Relaxed structures: Ir5Rh3

One point defect at a time was put into Ir5Rh3: Rh vacancy (next to 8 Ir and 4 Rh); Ir vacancy (site 3 of 3). The perfect cell has 32 atoms. Its lattice was held, and the atoms relaxed.

Ir5Rh3 (Cmmm), relaxed in r2SCAN:
{"group": "Cmmm", "cell": {"a": 7.653, "b": 7.664, "c": 3.822}, "sites": [["Ir", "2b", 0, 0.5, 0], ["Ir", "4e", 0.25, 0.25, 0], ["Ir", "4j", 0, 0.251, 0.5], ["Rh", "2a", 0, 0, 0], ["Rh", "4h", 0.2494, 0.5, 0.5]]}

Ir5Rh3 (Cmmm), relaxed in PBEsol:
{"group": "Cmmm", "cell": {"a": 7.621, "b": 7.631, "c": 3.806}, "sites": [["Ir", "2b", 0, 0.5, 0], ["Ir", "4e", 0.25, 0.25, 0], ["Ir", "4j", 0, 0.2508, 0.5], ["Rh", "2a", 0, 0, 0], ["Rh", "4h", 0.2495, 0.5, 0.5]]}

A neutral Rh vacancy (next to 8 Ir and 4 Rh) in Ir5Rh3 (Cmmm), 32-atom cell, relaxed in r2SCAN:
{"group": "Immm", "cell": {"a": 7.653, "b": 7.664, "c": 15.289}, "sites": [["Ir", "2b", 0, 0.5, 0.5], ["Ir", "2d", 0, 0.5, 0], ["Ir", "4j", 0, 0.5, 0.2493], ["Ir", "8k", 0.25, 0.25, 0.25], ["Ir", "8l", 0, 0.2491, 0.1229], ["Ir", "8l", 0, 0.2532, 0.3738], ["Ir", "8n", 0.2493, 0.2499, 0], ["Rh", "2c", 0, 0, 0.5], ["Rh", "4i", 0, 0, 0.2492], ["Rh", "8m", 0.2465, 0, 0.1226], ["Rh", "8m", 0.2492, 0.5, 0.1262]]}

A neutral Rh vacancy (next to 8 Ir and 4 Rh) in Ir5Rh3 (Cmmm), 32-atom cell, relaxed in PBEsol:
{"group": "Immm", "cell": {"a": 7.621, "b": 7.631, "c": 15.224}, "sites": [["Ir", "2b", 0, 0.5, 0.5], ["Ir", "2d", 0, 0.5, 0], ["Ir", "4j", 0, 0.5, 0.2494], ["Ir", "8k", 0.25, 0.25, 0.25], ["Ir", "8l", 0, 0.2488, 0.123], ["Ir", "8l", 0, 0.2527, 0.3739], ["Ir", "8n", 0.2492, 0.2498, 0], ["Rh", "2c", 0, 0, 0.5], ["Rh", "4i", 0, 0, 0.2493], ["Rh", "8m", 0.247, 0, 0.1229], ["Rh", "8m", 0.2493, 0.5, 0.126]]}

A neutral Ir vacancy (site 3 of 3) in Ir5Rh3 (Cmmm), 32-atom cell, relaxed in r2SCAN:
{"group": "Imm2", "cell": {"a": 7.653, "b": 15.289, "c": 7.664}, "sites": [["Ir", "2a", 0, 0, 0.7486], ["Ir", "2b", 0, 0.5, 0.2506], ["Ir", "2b", 0, 0.5, 0.7489], ["Ir", "4d", 0, 0.1239, 0.497], ["Ir", "4d", 0, 0.2489, 0.251], ["Ir", "4d", 0, 0.2502, 0.7488], ["Ir", "4d", 0, 0.3742, 0.5005], ["Ir", "8e", 0.2476, 0.1236, 0.2505], ["Ir", "8e", 0.2485, 0.1258, 0.7501], ["Rh", "4c", 0.2478, 0, 0.4981], ["Rh", "4c", 0.2488, 0.5, 0.5], ["Rh", "4d", 0, 0.1226, 0.0046], ["Rh", "4d", 0, 0.3744, 0.9991], ["Rh", "8e", 0.2499, 0.2498, 0.0002]]}

A neutral Ir vacancy (site 3 of 3) in Ir5Rh3 (Cmmm), 32-atom cell, relaxed in PBEsol:
{"group": "Imm2", "cell": {"a": 7.621, "b": 15.224, "c": 7.631}, "sites": [["Ir", "2a", 0, 0, 0.2511], ["Ir", "2b", 0, 0.5, 0.2509], ["Ir", "2b", 0, 0.5, 0.7497], ["Ir", "4d", 0, 0.1239, 0.5028], ["Ir", "4d", 0, 0.249, 0.7493], ["Ir", "4d", 0, 0.2502, 0.251], ["Ir", "4d", 0, 0.3742, 0.4994], ["Ir", "8e", 0.2476, 0.1236, 0.7496], ["Ir", "8e", 0.2486, 0.1257, 0.2499], ["Rh", "4c", 0.2481, 0, 0.5018], ["Rh", "4c", 0.2489, 0.5, 0.5], ["Rh", "4d", 0, 0.1229, 0.9959], ["Rh", "4d", 0, 0.3744, 0.0008], ["Rh", "8e", 0.2499, 0.2498, 0.9998]]}
